Crystal record: Nb3WO8 (Pm-3m)

Nb3WO8 was modelled from WO2 (Fm-3m) by replacing 75% of the W by Nb in an ordered pattern.

Method
Our DFT code relaxed the cell in r2SCAN, with our DFT code's soft PAW datasets, plane waves to 500 eV, Gaussian smearing of 0.1 eV. A copy was also relaxed with the hybrid HSE06 (our DFT code), PBEsol (our DFT code) and the machine-learned potential MACE-MPA-0.

Computing times, on virtual CPUs of a shared AMD EPYC server
Method | k-points | One run
r2SCAN (our DFT code) | 7×7×7 | 24 s on 1 CPU
PBEsol (our DFT code) | 7×7×7 | 16 s on 1 CPU
rSCAN (VASP) | 7×7×7 | not given
MS-B86bl (VASP) | 7×7×7 | not given
HSE06 (our DFT code) | 7×7×7 | 45 s on 6 CPUs
MACE-MPA-0 | n/a | under 1 s on 1 CPU
PBEsol+DMFT (w2dynamics) | 12×12×12 | not given
One run is the wall time to compute the 12-atom cell from scratch, at fixed geometry with those k-points, plus any analysis of its bands, orbitals and charges, which differs between methods. DMFT's k-points and times are for primitive cells, which can have fewer atoms, and one run covers its bands and all the iterations of its loop.

HSE06 tends to make a metal's bands too wide and its moments too large, so a GGA is often nearer to measurement. The density of states is a broadened average over interpolated bands, and can be 20% or more from the value at the Fermi level itself.

Structure
The crystal is cubic (Pm-3m). Its primitive cell in POSCAR format:
Nb3WO8
1.0
0 0 4.9548
4.9548 0 0
0 4.9548 0
O Nb W
8 3 1
Direct
0.2549 0.2549 0.2451
0.2549 0.7451 0.7549
0.7451 0.2549 0.7549
0.7451 0.7451 0.2451
0.7451 0.7451 0.7549
0.7451 0.2549 0.2451
0.2549 0.7451 0.2451
0.2549 0.2549 0.7549
0 0 0
0 0.5 0.5
0.5 0 0.5
0.5 0.5 0

Stability
At 0 K, r2SCAN finds it unstable, with imaginary vibration at the zone centre (down to 142i cm⁻¹).

Properties
Formation energy (eV/atom): r2SCAN gives −2.285, HSE06 gives −2.039, PBEsol gives −2.182
Volume per atom (Å³): r2SCAN gives 10.14, HSE06 gives 9.99, PBEsol gives 9.99, MACE-MPA-0 gives 10.88
Bulk modulus (GPa): PBEsol gives 295, MACE-MPA-0 gives 275
Density of states within 0.4 eV of E_F (states/eV per atom): r2SCAN gives 1.09, HSE06 gives 0.73, PBEsol gives 1.04
Shear modulus (GPa): PBEsol gives 58, MACE-MPA-0 gives 77
Debye temperature from elasticity (K): PBEsol gives 416, MACE-MPA-0 gives 485

It has no band gap in r2SCAN, and the states at the Fermi level are mainly Nb d and W d. It has none in HSE06 either. Dynamical mean-field theory (PBEsol+DMFT in w2dynamics; U = 3.1 eV and J = 0.48 eV on Nb d; a static U of 8 eV on O p) describes the paramagnet at 600 K. Such results depend on U and J, and some true Mott insulators stay metals. The paramagnet is a metal whose quasiparticles are damped, so its mass enhancement is rough. It has a mass enhancement of 3.3 and unscreened d moments of up to 1.4 μB.